Relaxed structures: BiIn3O6

Biaxial strain was applied to BiIn3O6 in the (0001) plane. Positive strain is tensile. The atoms and the rest of the lattice relaxed, so that the only stress is the imposed one.

BiIn3O6 (R3), -1% biaxial strain in the (0001) plane, relaxed in PBEsol (GPAW):
{"group": "R3", "cell": {"a": 5.587, "c": 14.886}, "sites": [["Bi", "3a", 0, 0, 0.8647], ["In", "3a", 0, 0, 0.1428], ["In", "3a", 0, 0, 0.3554], ["In", "3a", 0, 0, 0.6472], ["O", "9b", 0.0061, 0.7007, 0.747], ["O", "9b", 0.0333, 0.403, 0.9163]]}

BiIn3O6 (R3), +1% biaxial strain in the (0001) plane, relaxed in PBEsol (GPAW):
{"group": "R3", "cell": {"a": 5.7, "c": 14.531}, "sites": [["Bi", "3a", 0, 0, 0.8658], ["In", "3a", 0, 0, 0.1416], ["In", "3a", 0, 0, 0.357], ["In", "3a", 0, 0, 0.6444], ["O", "9b", 0.0061, 0.7023, 0.7474], ["O", "9b", 0.0346, 0.4033, 0.9163]]}

BiIn3O6 (R3), +2% biaxial strain in the (0001) plane, relaxed in PBEsol (GPAW):
{"group": "R3", "cell": {"a": 5.756, "c": 14.366}, "sites": [["Bi", "3a", 0, 0, 0.8663], ["In", "3a", 0, 0, 0.1411], ["In", "3a", 0, 0, 0.3577], ["In", "3a", 0, 0, 0.6431], ["O", "9b", 0.0062, 0.703, 0.7477], ["O", "9b", 0.0348, 0.2982, 0.2496]]}

BiIn3O6 (R3), +2% biaxial strain in the (0001) plane, other dimensions held, relaxed in PBEsol (GPAW):
{"group": "R3", "cell": {"a": 5.756, "c": 14.706}, "sites": [["Bi", "3a", 0, 0, 0.864], ["In", "3a", 0, 0, 0.1424], ["In", "3a", 0, 0, 0.3561], ["In", "3a", 0, 0, 0.6444], ["O", "9b", 0.0062, 0.702, 0.7476], ["O", "9b", 0.034, 0.2985, 0.2501]]}
